Computed properties of HfZr5N8 (I-4)

HfZr5N8 was modelled from Si3N4 (I-43d) by replacing Si by Ge, then replacing Ge by Hf, then replacing 83.3% of the Hf by Zr in an ordered pattern.

Structure relaxed by PBEsol in our DFT code. Also run on that structure: the hybrid HSE06@PBE (GPAW). Relaxed separately: the machine-learned potential PET-OMat-S.

Computing times, on virtual CPUs of a shared Intel Xeon (Granite Rapids) server
Method | k-points | One run
PBEsol (our DFT code) | 5×5×5 | 80 s on 1 CPU
HSE06@PBE (GPAW) | 3×3×3 | not given
PET-OMat-S | n/a | under 1 s on 1 CPU
One run is the wall time to compute the 14-atom cell from scratch, at fixed geometry with those k-points, plus any analysis of its bands, orbitals and charges, which differs between methods.

The crystal is tetragonal, I-4 (No. 82), with a = 7.601 Å, c = 7.511 Å. Its sites are N 8g (0.225, 0.021, 0.147), 8g (0.227, 0.480, 0.102); Zr 2c (0, 1/2, 1/4), 8g (0.371, 0.250, 0.125); Hf 2a (0, 0, 0). Hf has 4 N at 2.05 Å; Zr has 4 N at 2.06 to 2.07 Å.

Property | Method and value
Band gap (eV) | PBEsol gives 1.44, HSE06@PBE gives 2.72
Formation energy (eV/atom) | PBEsol gives −1.429, PET-OMat-S gives −1.483
Volume per atom (Å³) | PBEsol gives 15.50, PET-OMat-S gives 15.90
Mean static permittivity | PBEsol gives 17.9
Bulk modulus (GPa) | PET-OMat-S gives 123
Harmonic-mean electron mass (m_e) | PBEsol gives 0.577
Long-wavelength refractive index | PBEsol gives 2.69

In PBEsol the gap is indirect; the valence edge is mainly N p; the conduction edge is mainly Zr d.

At 0 K, PBEsol finds almost no stiffness against one strain.